Relaxed structures: AgInZrTe3

In AgInZrTe3, one Te atom in 18 (3-fold site) was replaced by P, S or As. All runs used one cell of 36 atoms, in which the atoms and the lattice relaxed.

AgInZrTe3 (P-1), relaxed in PBEsol:
{"group": "P-1", "cell": {"a": 4.066, "b": 8.77, "c": 9.9, "alpha": 108.05, "beta": 90.02, "gamma": 90.07}, "sites": [["Ag", "2i", 0.2502, 0.9211, 0.9002], ["In", "2i", 0.2515, 0.7754, 0.2452], ["Te", "2i", 0.2492, 0.4478, 0.6393], ["Te", "2i", 0.2497, 0.2654, 0.0308], ["Te", "2i", 0.2508, 0.9077, 0.6199], ["Zr", "2i", 0.2509, 0.3031, 0.3258]]}

AgInZrTe3 (P-1), relaxed in r2SCAN:
{"group": "P-1", "cell": {"a": 4.182, "b": 8.951, "c": 10.148, "alpha": 71.97, "beta": 89.98, "gamma": 89.97}, "sites": [["Ag", "2i", 0.2502, 0.0778, 0.9029], ["In", "2i", 0.2524, 0.2269, 0.2404], ["Te", "2i", 0.2496, 0.5501, 0.6395], ["Te", "2i", 0.2498, 0.7368, 0.0378], ["Te", "2i", 0.2502, 0.0982, 0.6252], ["Zr", "2i", 0.2503, 0.6934, 0.3285]]}

P substituting for Te (3-fold site) in AgInZrTe3 (P-1), 1 in 18, relaxed in PBEsol:
36
Lattice="8.6079 -4.0503 0.0327 -3.0305 4.0339 9.4271 -8.6144 -8.1151 -0.0076" pbc="T T T"
Te -6.402 -7.126 0.282
Te 2.237 -7.099 0.314
Te 2.19 -3.032 0.286
Ag 0.372 -5.078 0.947
Ag 0.345 -1.009 0.95
Ag 0.344 -9.122 0.956
In -2.697 -3.017 2.247
In -2.414 -7.288 2.468
In 6.125 -2.856 2.525
Zr 1.535 -7.238 3.093
Zr -7.107 -6.959 3.05
Zr 1.644 -3.049 3.063
P -0.184 -9.112 3.392
Te -4.886 -5.097 3.396
Te 3.667 -5.094 3.445
Te 3.625 -0.959 3.452
Te -0.365 -5.075 3.583
Te -0.369 -1.021 3.588
Te -2.664 -3.062 5.841
Te -2.671 -7.142 5.852
Te -2.678 1.012 5.869
Te -6.761 -7.093 5.99
Te -6.749 -3.077 5.997
Te 1.863 -3.075 6.025
Zr -4.663 -5.089 6.351
Zr -4.662 -1.04 6.366
Zr 3.915 -1.027 6.396
In -8.977 -5.085 7.103
In -0.389 -5.106 7.221
In -0.353 -1.048 7.198
Ag -3.413 -7.104 8.493
Ag -3.397 -3.076 8.479
Ag -3.48 1.004 8.505
Te -5.28 -5.083 9.117
Te -5.276 -1.069 9.133
Te 3.307 -0.977 9.165

P substituting for Te (3-fold site) in AgInZrTe3 (P-1), 1 in 18, relaxed in r2SCAN:
36
Lattice="8.7602 -4.1542 0.0188 -3.1037 4.1301 9.6802 -8.7656 -8.3205 0.0155" pbc="T T T"
Te 2.205 -3.111 0.349
Te -6.55 -7.299 0.354
Te 2.24 -7.276 0.369
Ag 0.368 -5.197 0.928
Ag 0.349 -1.038 0.927
Ag 0.354 -9.351 0.97
In -2.794 -3.103 2.252
In -2.434 -7.528 2.621
In 6.193 -2.967 2.627
Zr 1.567 -7.442 3.187
Zr -7.225 -7.115 3.158
Zr 1.676 -3.132 3.155
P -0.135 -9.345 3.427
Te -4.998 -5.223 3.512
Te 3.705 -5.224 3.532
Te 3.659 -0.996 3.538
Te -0.339 -5.22 3.594
Te -0.34 -1.04 3.594
Te -6.88 -7.268 6.148
Te -2.777 -7.317 6.086
Te -2.768 -3.141 6.07
Te -2.777 1.039 6.079
Te -6.869 -3.156 6.151
Te 1.899 -3.152 6.158
Zr -4.778 -5.215 6.52
Zr -4.77 -1.07 6.507
Zr 3.958 -1.055 6.519
In -9.105 -5.213 7.406
In -0.373 -5.232 7.504
In -0.333 -1.082 7.464
Ag -3.484 -3.158 8.74
Ag -3.557 1.026 8.746
Ag -3.502 -7.283 8.764
Te -5.359 -5.212 9.308
Te -5.362 -1.087 9.292
Te 3.373 -1.018 9.309

S substituting for Te (3-fold site) in AgInZrTe3 (P-1), 1 in 18, relaxed in PBEsol:
36
Lattice="8.7408 -4.0467 0.0391 -3.0661 4.0425 9.393 -8.7397 -8.0909 -0.0344" pbc="T T T"
Te -6.522 -7.081 0.275
Te 2.225 -7.088 0.311
Te 2.21 -3.03 0.305
Ag 0.339 -9.104 0.935
Ag 0.374 -5.064 0.956
Ag 0.363 -1.007 0.961
In -2.641 -7.138 2.328
In -2.67 -3.011 2.284
In 6 -3.006 2.393
Zr -7.157 -6.965 3.038
Zr 1.609 -7.19 3.08
Zr 1.656 -3.033 3.084
Te -4.957 -5.069 3.349
S -0.035 -9.093 3.407
Te 3.705 -5.087 3.412
Te 3.672 -0.971 3.423
Te -0.348 -5.095 3.595
Te -0.36 -0.98 3.597
Te -2.693 -7.106 5.811
Te -2.699 -3.03 5.815
Te -2.709 1.034 5.822
Te -6.814 -7.064 5.989
Te -6.797 -3.051 5.993
Te 1.93 -3.043 6.04
Zr -4.708 -5.071 6.306
Zr -4.722 -1.01 6.321
Zr 3.994 -1.016 6.367
In -9.113 -5.057 7.053
In -0.374 -5.072 7.106
In -0.374 -1.016 7.11
Ag -3.441 -7.089 8.445
Ag -3.448 -3.038 8.446
Ag -3.472 1.015 8.461
Te -5.306 -5.067 9.088
Te -5.308 -1.031 9.104
Te 3.421 -0.99 9.146

S substituting for Te (3-fold site) in AgInZrTe3 (P-1), 1 in 18, relaxed in r2SCAN:
36
Lattice="8.952 -4.1639 0.0436 -3.1329 4.1667 9.5999 -8.9538 -8.3317 -0.0462" pbc="T T T"
Te -6.725 -7.292 0.331
Te 2.236 -7.292 0.369
Te 2.215 -3.121 0.374
Ag 0.358 -9.372 0.916
Ag 0.382 -5.211 0.942
Ag 0.371 -1.038 0.951
In -2.746 -7.315 2.331
In -2.74 -3.089 2.295
In 6.101 -3.116 2.431
Zr -7.301 -7.168 3.125
Zr 1.672 -7.409 3.166
Zr 1.713 -3.118 3.182
S 0.077 -9.36 3.446
Te -5.082 -5.218 3.412
Te 3.782 -5.224 3.476
Te 3.749 -1.005 3.488
Te -0.279 -5.253 3.624
Te -0.292 -0.996 3.631
Te -2.836 -7.314 5.973
Te -2.836 -3.12 5.983
Te -2.85 1.061 5.988
Te -6.957 -7.264 6.12
Te -6.938 -3.143 6.115
Te 2.002 -3.13 6.181
Zr -4.843 -5.214 6.425
Zr -4.855 -1.039 6.426
Zr 4.072 -1.037 6.476
In -9.329 -5.206 7.26
In -0.371 -5.221 7.295
In -0.37 -1.045 7.29
Ag -3.521 -7.296 8.651
Ag -3.527 -3.121 8.656
Ag -3.553 1.049 8.67
Te -5.373 -5.213 9.232
Te -5.387 -1.054 9.236
Te 3.555 -1.017 9.284

As substituting for Te (3-fold site) in AgInZrTe3 (P-1), 1 in 18, relaxed in PBEsol:
36
Lattice="8.6313 -4.0567 0.0355 -3.0361 4.0409 9.4083 -8.6365 -8.1248 -0.0119" pbc="T T T"
Te -6.419 -7.135 0.269
Te 2.239 -7.111 0.306
Te 2.201 -3.036 0.278
Ag 0.383 -5.082 0.941
Ag 0.356 -1.013 0.942
Ag 0.359 -9.138 0.963
In -2.703 -3.022 2.258
In -2.469 -7.252 2.434
In 6.121 -2.885 2.492
Zr -7.1 -7.001 3.04
Zr 1.559 -7.213 3.085
Zr 1.647 -3.05 3.054
Te -4.91 -5.099 3.39
Te 3.68 -5.094 3.435
Te 3.65 -0.971 3.436
As -0.253 -9.127 3.487
Te -0.36 -5.074 3.577
Te -0.363 -1.026 3.58
Te -2.682 -7.143 5.838
Te -2.675 -3.065 5.83
Te -2.687 1.007 5.849
Te -6.764 -7.109 5.98
Te -6.756 -3.077 5.986
Te 1.879 -3.076 6.016
Zr -4.673 -5.094 6.346
Zr -4.672 -1.04 6.354
Zr 3.938 -1.03 6.384
In -9 -5.094 7.043
In -0.385 -5.112 7.19
In -0.352 -1.05 7.169
Ag -3.421 -7.111 8.48
Ag -3.406 -3.078 8.47
Ag -3.478 1.005 8.484
Te -5.281 -5.088 9.112
Te -5.278 -1.062 9.122
Te 3.332 -0.986 9.154

As substituting for Te (3-fold site) in AgInZrTe3 (P-1), 1 in 18, relaxed in r2SCAN:
36
Lattice="8.783 -4.1626 0.0192 -3.1117 4.1389 9.6659 -8.7846 -8.329 0.0125" pbc="T T T"
Te -6.558 -7.311 0.346
Te 2.212 -3.12 0.343
Te 2.244 -7.287 0.365
Ag 0.377 -5.206 0.925
Ag 0.36 -1.041 0.921
Ag 0.378 -9.37 0.968
In -2.804 -3.095 2.26
In -2.5 -7.47 2.557
In 6.228 -2.955 2.616
Zr 1.68 -3.136 3.147
Zr 1.584 -7.415 3.181
Zr -7.217 -7.163 3.151
As -0.213 -9.366 3.505
Te -5.026 -5.222 3.508
Te 3.712 -5.229 3.524
Te 3.683 -1.008 3.524
Te -0.336 -5.217 3.591
Te -0.335 -1.049 3.588
Te -6.881 -7.285 6.14
Te -2.787 -7.32 6.071
Te -6.877 -3.158 6.143
Te -2.781 -3.143 6.061
Te -2.789 1.033 6.067
Te 1.913 -3.155 6.151
Zr -4.785 -5.223 6.515
Zr -4.783 -1.071 6.5
Zr 3.978 -1.06 6.511
In -9.127 -5.221 7.357
In -0.333 -1.085 7.439
In -0.371 -5.242 7.477
Ag -3.503 -7.293 8.749
Ag -3.494 -3.162 8.732
Ag -3.56 1.027 8.734
Te -5.36 -5.221 9.303
Te -5.368 -1.084 9.288
Te 3.397 -1.024 9.3
